Relaxed structures: FeSb3

In FeSb3, one Sb atom in 24 was replaced by Ge, Sn or Bi. All runs used one cell of 32 atoms, in which the atoms and the lattice relaxed.

Ge substituting for Sb in FeSb3 (Im-3), 1 in 24, spin-polarized, relaxed in PBE:
32
Lattice="-9.2061 0 -0.0148 0 -9.1149 0 0.0148 0 9.158" pbc="T T T"
Sb -7.752 -6.083 0.002
Sb -1.472 -6.105 0.011
Sb -7.752 -3.032 0.002
Sb -1.472 -3.01 0.011
Sb -4.608 -6.025 1.494
Sb -4.608 -3.09 1.494
Sb -6.137 0 1.483
Sb -3.095 0 1.487
Fe -6.906 -6.769 2.312
Fe -2.308 -6.816 2.304
Fe -6.906 -2.346 2.312
Fe -2.308 -2.299 2.304
Sb -9.198 -7.598 3.026
Ge -7.186 -4.557 2.994
Sb -9.198 -1.517 3.026
Sb -1.922 -4.557 3.16
Sb -6.054 -7.574 4.568
Sb -3.128 -7.596 4.585
Sb -6.054 -1.541 4.568
Sb -3.128 -1.519 4.585
Sb -7.614 -4.557 5.899
Sb -1.534 -4.557 6.029
Sb -9.195 -7.655 6.11
Sb -9.195 -1.46 6.11
Fe -6.904 -6.825 6.855
Fe -2.284 -6.841 6.875
Fe -6.904 -2.29 6.855
Fe -2.284 -2.273 6.875
Sb -4.594 -6.016 7.58
Sb -4.594 -3.099 7.58
Sb -6.157 0 7.722
Sb -3.049 0 7.729

Sn substituting for Sb in FeSb3 (Im-3), 1 in 24, spin-polarized, relaxed in PBE:
32
Lattice="-9.2014 0 -0.0033 0 -9.1835 0 0.0033 0 9.1804" pbc="T T T"
Sb -7.752 -6.153 0.013
Sb -1.474 -6.137 0.011
Sb -7.752 -3.031 0.013
Sb -1.474 -3.046 0.011
Sb -6.082 0 1.441
Sb -4.606 -6.073 1.493
Sb -4.606 -3.11 1.493
Sb -3.048 0 1.479
Fe -6.889 -6.931 2.286
Fe -2.306 -6.867 2.312
Fe -6.889 -2.252 2.286
Fe -2.306 -2.317 2.312
Sb -9.198 -7.657 3.041
Sb -9.198 -1.526 3.041
Sn -7.295 -4.592 3.114
Sb -1.93 -4.592 3.172
Sb -3.129 -7.656 4.595
Sb -6.057 -7.634 4.585
Sb -6.057 -1.55 4.585
Sb -3.129 -1.527 4.595
Sb -9.198 -7.721 6.14
Sb -7.654 -4.592 6.067
Sb -1.563 -4.592 6.058
Sb -9.198 -1.463 6.14
Fe -6.907 -6.885 6.879
Fe -2.293 -6.894 6.889
Fe -6.907 -2.298 6.879
Fe -2.293 -2.289 6.889
Sb -4.603 -6.055 7.601
Sb -4.603 -3.128 7.601
Sb -6.14 0 7.709
Sb -3.047 0 7.736

Bi substituting for Sb in FeSb3 (Im-3), 1 in 24, spin-polarized, relaxed in PBE:
32
Lattice="-9.1859 0 -0.0031 0 -9.2153 0 0.0031 0 9.1916" pbc="T T T"
Sb -7.728 -6.187 0.002
Sb -1.466 -6.16 0
Sb -1.466 -3.056 0
Sb -7.728 -3.029 0.002
Sb -6.112 0 1.438
Sb -4.592 -6.078 1.541
Sb -4.592 -3.137 1.541
Sb -3.023 0 1.459
Fe -6.874 -6.961 2.28
Fe -2.299 -6.913 2.297
Fe -6.874 -2.255 2.28
Fe -2.299 -2.303 2.297
Sb -0.002 -7.752 3.038
Sb -0.002 -1.463 3.038
Bi -7.634 -4.608 3.147
Sb -1.624 -4.608 3.141
Sb -6.051 -7.667 4.592
Sb -3.124 -7.665 4.595
Sb -3.124 -1.551 4.595
Sb -6.051 -1.549 4.592
Sb -9.181 -7.752 6.146
Sb -7.645 -4.608 6.137
Sb -1.554 -4.608 6.069
Sb -9.181 -1.464 6.146
Fe -6.886 -6.915 6.892
Fe -2.292 -6.913 6.891
Fe -6.886 -2.3 6.892
Fe -2.292 -2.302 6.891
Sb -4.59 -6.073 7.63
Sb -4.59 -3.143 7.63
Sb -6.133 0 7.71
Sb -3.034 0 7.724
